Relaxed structures: Co3Ga2Al2

Films of Co3Ga2Al2 with (0001) faces were cut to different thicknesses. Each has the bulk's composition, and bare surfaces. Indices refer to the conventional cell of the ordered crystal (R-3m). The in-plane lattice was held at the bulk's, and all atoms relaxed.

Co3Ga2Al2 (R-3m), relaxed in PBEsol (GPAW):
{"group": "R-3m", "cell": {"a": 4.007, "c": 19.292}, "sites": [["Al", "6c", 0, 0, 0.3791], ["Co", "3a", 0, 0, 0], ["Co", "6c", 0, 0, 0.254], ["Ga", "6c", 0, 0, 0.1283]]}

Co3Ga2Al2 (R-3m), relaxed in SOGGA (VASP):
{"group": "R-3m", "cell": {"a": 3.985, "c": 19.143}, "sites": [["Al", "6c", 0, 0, 0.3796], ["Co", "3a", 0, 0, 0], ["Co", "6c", 0, 0, 0.2538], ["Ga", "6c", 0, 0, 0.1282]]}

The (0001) surface of Co3Ga2Al2 (R-3m), 6.4 Å film, relaxed in r2SCAN (our DFT code):
7
Lattice="3.9971 0 0 -1.9985 3.4616 0 0 0 17.9209" pbc="T T F"
Ga 0 2.308 6.534
Co 0 0 7.411
Al 1.999 1.154 8.078
Co 0 2.308 8.96
Al 0 0 9.843
Co 1.999 1.154 10.51
Ga 0 2.308 11.387

The (0001) surface of Co3Ga2Al2 (R-3m), 6.4 Å film, relaxed in PBEsol (GPAW):
7
Lattice="4.0069 0 0 -2.0034 3.4701 0 0 0 17.9209" pbc="T T F"
Ga 0 2.313 6.515
Co 0 0 7.41
Al 2.003 1.157 8.073
Co 0 2.313 8.96
Al 0 0 9.847
Co 2.003 1.157 10.511
Ga 0 2.313 11.406

The (0001) surface of Co3Ga2Al2 (R-3m), 6.4 Å film, relaxed in SOGGA (VASP):
7
Lattice="3.9853 0 0 -1.9926 3.4514 0 0 0 17.9209" pbc="T T F"
Ga 0 2.301 6.539
Co 0 0 7.418
Al 1.993 1.15 8.073
Co 0 2.301 8.96
Al 0 0 9.848
Co 1.993 1.15 10.503
Ga 0 2.301 11.382

The (0001) surface of Co3Ga2Al2 (R-3m), 12.8 Å film, relaxed in r2SCAN (our DFT code):
14
Lattice="3.9971 0 0 -1.9985 3.4616 0 0 0 24.3217" pbc="T T F"
Ga 0 2.308 6.537
Co 0 0 7.389
Al 1.999 1.154 8.022
Co 0 2.308 9.005
Al 0 0 9.793
Co 1.999 1.154 10.465
Ga 0 2.308 11.437
Ga 1.999 1.154 12.885
Co 0 2.308 13.857
Al 0 0 14.529
Co 1.999 1.154 15.317
Al 0 2.308 16.3
Co 0 0 16.932
Ga 1.999 1.154 17.785

The (0001) surface of Co3Ga2Al2 (R-3m), 12.8 Å film, relaxed in PBEsol (GPAW):
14
Lattice="4.0069 0 0 -2.0034 3.4701 0 0 0 24.3217" pbc="T T F"
Ga 0 2.313 6.506
Co 0 0 7.378
Al 2.003 1.157 8.012
Co 0 2.313 8.999
Al 0 0 9.793
Co 2.003 1.157 10.455
Ga 0 2.313 11.441
Ga 2.003 1.157 12.881
Co 0 2.313 13.867
Al 0 0 14.528
Co 2.003 1.157 15.322
Al 0 2.313 16.31
Co 0 0 16.944
Ga 2.003 1.157 17.815

The (0001) surface of Co3Ga2Al2 (R-3m), 12.8 Å film, relaxed in SOGGA (VASP):
14
Lattice="3.9853 0 0 -1.9926 3.4514 0 0 0 24.3217" pbc="T T F"
Ga 0 2.301 6.555
Co 0 0 7.409
Al 1.993 1.15 8.036
Co 0 2.301 9.021
Al 0 0 9.819
Co 1.993 1.15 10.47
Ga 0 2.301 11.445
Ga 1.993 1.15 12.877
Co 0 2.301 13.852
Al 0 0 14.502
Co 1.993 1.15 15.301
Al 0 2.301 16.286
Co 0 0 16.912
Ga 1.993 1.15 17.767

The (0001) surface of Co3Ga2Al2 (R-3m), 19.2 Å film, relaxed in r2SCAN (our DFT code):
21
Lattice="3.9971 0 0 -1.9985 3.4616 0 0 0 30.7224" pbc="T T F"
Ga 0 2.308 6.529
Co 0 0 7.379
Al 1.999 1.154 8.015
Co 0 2.308 8.997
Al 0 0 9.78
Co 1.999 1.154 10.453
Ga 0 2.308 11.423
Ga 1.999 1.154 12.892
Co 0 2.308 13.827
Al 0 0 14.483
Co 1.999 1.154 15.361
Al 0 2.308 16.24
Co 0 0 16.896
Ga 1.999 1.154 17.83
Ga 0 0 19.299
Co 1.999 1.154 20.27
Al 0 2.308 20.942
Co 0 0 21.725
Al 1.999 1.154 22.708
Co 0 2.308 23.343
Ga 0 0 24.193

The (0001) surface of Co3Ga2Al2 (R-3m), 19.2 Å film, relaxed in PBEsol (GPAW):
21
Lattice="4.0069 0 0 -2.0034 3.4701 0 0 0 30.7224" pbc="T T F"
Ga 0 2.313 6.489
Co 0 0 7.358
Al 2.003 1.157 7.997
Co 0 2.313 8.984
Al 0 0 9.772
Co 2.003 1.157 10.435
Ga 0 2.313 11.42
Ga 2.003 1.157 12.879
Co 0 2.313 13.829
Al 0 0 14.472
Co 2.003 1.157 15.361
Al 0 2.313 16.25
Co 0 0 16.893
Ga 2.003 1.157 17.844
Ga 0 0 19.302
Co 2.003 1.157 20.287
Al 0 2.313 20.95
Co 0 0 21.738
Al 2.003 1.157 22.726
Co 0 2.313 23.364
Ga 0 0 24.233

The (0001) surface of Co3Ga2Al2 (R-3m), 19.2 Å film, relaxed in SOGGA (VASP):
21
Lattice="3.9853 0 0 -1.9926 3.4514 0 0 0 30.7224" pbc="T T F"
Ga 0 2.301 6.565
Co 0 0 7.416
Al 1.993 1.15 8.048
Co 0 2.301 9.032
Al 0 0 9.825
Co 1.993 1.15 10.478
Ga 0 2.301 11.451
Ga 1.993 1.15 12.9
Co 0 2.301 13.841
Al 0 0 14.47
Co 1.993 1.15 15.361
Al 0 2.301 16.253
Co 0 0 16.882
Ga 1.993 1.15 17.822
Ga 0 0 19.272
Co 1.993 1.15 20.244
Al 0 2.301 20.897
Co 0 0 21.691
Al 1.993 1.15 22.674
Co 0 2.301 23.306
Ga 0 0 24.157
